Relaxed structures: WMoS2Te2

One point defect at a time was put into WMoS2Te2: S vacancy (next to 3 W); Mo vacancy; W-on-Mo antisite. The perfect cell has 24 atoms. Its lattice was held, and the atoms relaxed.

A neutral S vacancy (next to 3 W) in WMoS2Te2 (P3m1), 24-atom cell, relaxed in PBE+D3(BJ) (GPAW):
{"group": "P3m1", "cell": {"a": 6.626, "c": 12.783}, "sites": [["Mo", "1c", "2/3", "1/3", 0.262], ["Mo", "3d", 0.1666, 0.3331, 0.261], ["S", "1a", 0, 0, 0.3766], ["S", "3d", 0.0008, 0.5004, 0.3768], ["S", "3d", 0.1667, 0.3333, 0.8764], ["Te", "1a", 0, 0, 0.1109], ["Te", "1c", "2/3", "1/3", 0.6071], ["Te", "3d", 0.1688, 0.3377, 0.6139], ["Te", "3d", 0.5006, 0.0013, 0.1113], ["W", "1a", 0, 0, 0.763], ["W", "3d", 0.5071, 0.0143, 0.7616]]}

A neutral Mo vacancy in WMoS2Te2 (P3m1), 24-atom cell, relaxed in PBE+D3(BJ) (GPAW):
{"group": "P3m1", "cell": {"a": 6.626, "c": 12.783}, "sites": [["Mo", "3d", 0.1706, 0.3412, 0.2718], ["S", "1a", 0, 0, 0.3818], ["S", "1c", "2/3", "1/3", 0.8751], ["S", "3d", 0.166, 0.332, 0.8749], ["S", "3d", 0.5083, 0.0165, 0.3715], ["Te", "1a", 0, 0, 0.123], ["Te", "1c", "2/3", "1/3", 0.6085], ["Te", "3d", 0.0004, 0.5002, 0.1122], ["Te", "3d", 0.1673, 0.3345, 0.6077], ["W", "1a", 0, 0, 0.7579], ["W", "3d", 0.0003, 0.5002, 0.759]]}
